Orthorhombic YCN2F from first principles

YCN2F was derived from LaCN2F (Cmcm) by replacing La by Y.

The geometry is from r2SCAN (VASP, 520 eV cutoff) under symmetry constraints. Single-point runs followed with the hybrid HSE06 (VASP). Values from PBEsol (VASP) follow a separate relaxation.

Computing times, on virtual CPUs of a shared Intel Xeon server
Method | k-points | One run
r2SCAN (VASP) | 7×7×3 | 3.2 min on 2 CPUs
PBEsol (VASP) | 7×7×3 | 2.3 min on 1 CPU
TASK (VASP) | 7×7×3 | 30 min on 1 CPU
HSE06 (VASP) | 4×4×2 | 5.6 min on 8 CPUs
One run is the wall time to compute the 10-atom cell from scratch, at fixed geometry with those k-points, plus any analysis of its bands, orbitals and charges, which differs between methods.

The formation energy's elemental references include diamond-cubic C. The thermal expansion is from quasi-harmonic theory to first order, for the perfect crystal. Against 74 measured crystals, r2SCAN's mean coefficient was typically 10% off, and one time in ten 30% or more. PBEsol's was no worse, at 9% and 21%. The phonons were computed in supercells, with k-meshes of their own. The learned potential's expansion is only a rough guide: typically 10% off PBEsol's, and at times a third or more.

{"space_group": "Cmcm (No. 63)", "abc_angstrom": [3.49, 9.063, 7.431], "angles": [90, 90, 90], "sites": [["C", "4a", 0, 0, 0], ["N", "8f", 0, 0.1275, 0.0545], ["F", "4c", 0, 0.3892, 0.25], ["Y", "4c", 0, 0.7311, 0.25]]}

Property | r2SCAN | HSE06 | PBEsol
Band gap (eV) | 3.28 | 4.08 | 2.70
Formation energy (eV/atom) | −1.927 | n/a | −1.742
Volume per atom (Å³) | 11.75 | n/a | 11.53
Mean linear thermal expansion coefficient at 300 K (10⁻⁶/K) | 9.8 | n/a | 10.2

In r2SCAN the gap is direct; the valence edge is mainly N p; the conduction edge is mainly Y d and C p.

At 0 K, r2SCAN finds no imaginary vibration at the zone centre.